Re4Ni8Ga3Ge (R-3m)

The starting structure is that of Fe4Co8Ga3Si (R-3m), with Co replaced by Ni, Si replaced by Ge, and Fe replaced by Re.

VASP relaxed the atoms and the lattice in PBE, with PBE PAW potentials (Ni_pv, Ga_d, Ge_d, Re), a 520 eV cutoff, Gaussian smearing of 0.1 eV and 7×7×7 k-points along the computed cell's own vectors. The spins are collinear and spin–orbit coupling is left out, so no moment has an orbital part. An atom's moment is the part within a sphere round it, so the atoms' moments needn't add up to the cell's.

Computing times, on virtual CPUs of a shared Intel Xeon server
Method | k-points | Work | Runs | Total CPU time
PBE (VASP) | 7×7×7 | 1 cell of 16 atoms, relaxed | 7 | 11 h
A total includes any relaxation, mostly from another method's geometry, and further runs for band edges, spin states, other properties or references, whose cells and meshes can differ.

A machine-learned potential finds that the relaxed structure, once disturbed, distorts and gains about 237 meV per atom or more. The PBE formation energy is against the pure elements, each relaxed by the same method, and has no fitted corrections. In a test on known compounds, such values lay typically 0.05 eV per atom from measured enthalpies, and over 0.18 in one case of ten.

The crystal is trigonal (R-3m). Its 16-atom cell in fractional coordinates:
a, b, c = 4.135, 4.135, 13.983 Å; α, β, γ = 90°, 98.5°, 120°
Ni 0.8813 0.9407 0.822
Ni 0.3677 0.6839 0.0516
Ni 0.3646 0.1823 0.5469
Ni 0.8815 0.4408 0.3223
Ni 0.1185 0.5592 0.6777
Ni 0.6323 0.3161 0.9484
Ni 0.6354 0.8177 0.4531
Ni 0.1187 0.0593 0.178
Ga 0.4998 0.7499 0.2496
Ga 0 0 0
Ga 0.5002 0.2501 0.7504
Ge 0 0.5 0.5
Re 0.2456 0.6228 0.8684
Re 0.7544 0.3772 0.1316
Re 0.7579 0.879 0.6369
Re 0.2421 0.121 0.3631

Spin moments in μB, in the same order of atoms:
PBE: 0.00 0.00 0.00 0.00 0.00 0.00 0.00 0.00 0.00 0.00 0.00 0.00 0.01 0.01 0.00 0.00

Property | Method and value
Net spin moment of the 16-atom cell | PBE gives 0.03 μB
Formation energy | PBE gives 0.150 eV/atom
Volume | PBE gives 12.75 Å³ per atom

In PBE the state given has no atom with a moment of 0.1 μB or more, and no gap or one of under 0.1 eV. Its spins started with sizes of 1.5 μB on Ni. The crystal was first relaxed from a start with parallel spins, and two other patterns of signs were then tried at that geometry. Both ended with much the same moments as the first. An order that wasn't tried may lie lower. The relaxation kept the symmetry of the atoms and their starting spins. Any distortions of under 0.02 Å were then averaged out.

As the formation energy is positive, the crystal is unstable against its elements in this method.